Relaxed structures: Sc2Ge2O7

Biaxial strain was applied to Sc2Ge2O7 in the (111) plane. Positive strain is tensile. Indices refer to the conventional cell of the ordered crystal (Fd-3m). The atoms and the rest of the lattice relaxed, so that the only stress is the imposed one.

Sc2Ge2O7 (Fd-3m), relaxed in PBEsol (GPAW):
{"group": "Fd-3m", "origin": 2, "cell": {"a": 9.621}, "sites": [["Ge", "16c", 0, 0, 0], ["O", "8b", 0.125, 0.125, 0.625], ["O", "48f", 0.084, 0.375, 0.375], ["Sc", "16d", 0, 0, 0.5]]}

Sc2Ge2O7 (Fd-3m), -1.6% biaxial strain in the (111) plane, relaxed in PBEsol (GPAW):
{"group": "R-3m", "cell": {"a": 6.694, "c": 16.885}, "sites": [["Ge", "3b", 0, 0, 0.5], ["Ge", "9e", 0, 0.5, 0], ["O", "6c", 0, 0, 0.1238], ["O", "18h", 0.0536, 0.5268, 0.3614], ["O", "18h", 0.0536, 0.5268, 0.111], ["Sc", "3a", 0, 0, 0], ["Sc", "9d", 0, 0.5, 0.5]]}

Sc2Ge2O7 (Fd-3m), -0.8% biaxial strain in the (111) plane, relaxed in PBEsol (GPAW):
{"group": "R-3m", "cell": {"a": 6.749, "c": 16.772}, "sites": [["Ge", "3a", 0, 0, 0], ["Ge", "9d", 0, 0.5, 0.5], ["O", "6c", 0, 0, 0.3756], ["O", "18h", 0.0541, 0.527, 0.6112], ["O", "18h", 0.0541, 0.527, 0.8614], ["Sc", "3b", 0, 0, 0.5], ["Sc", "9e", 0, 0.5, 0]]}

Sc2Ge2O7 (Fd-3m), +0.8% biaxial strain in the (111) plane, relaxed in PBEsol (GPAW):
{"group": "R-3m", "cell": {"a": 6.858, "c": 16.562}, "sites": [["Ge", "3a", 0, 0, 0], ["Ge", "9d", 0, 0.5, 0.5], ["O", "6c", 0, 0, 0.3744], ["O", "18h", 0.0551, 0.5276, 0.8614], ["O", "18h", 0.0551, 0.5276, 0.6115], ["Sc", "3b", 0, 0, 0.5], ["Sc", "9e", 0, 0.5, 0]]}

Sc2Ge2O7 (Fd-3m), +1.6% biaxial strain in the (111) plane, relaxed in PBEsol (GPAW):
{"group": "R-3m", "cell": {"a": 6.912, "c": 16.464}, "sites": [["Ge", "3a", 0, 0, 0], ["Ge", "9d", 0, 0.5, 0.5], ["O", "6c", 0, 0, 0.3739], ["O", "18h", 0.0556, 0.5278, 0.8614], ["O", "18h", 0.0557, 0.5278, 0.6117], ["Sc", "3b", 0, 0, 0.5], ["Sc", "9e", 0, 0.5, 0]]}

Sc2Ge2O7 (Fd-3m), +1.6% biaxial strain in the (111) plane, other dimensions held, relaxed in PBEsol (GPAW):
{"group": "R-3m", "cell": {"a": 6.912, "c": 16.665}, "sites": [["Ge", "3a", 0, 0, 0], ["Ge", "9d", 0, 0.5, 0.5], ["O", "6c", 0, 0, 0.3744], ["O", "18h", 0.0557, 0.5278, 0.8614], ["O", "18h", 0.0558, 0.5279, 0.6114], ["Sc", "3b", 0, 0, 0.5], ["Sc", "9e", 0, 0.5, 0]]}
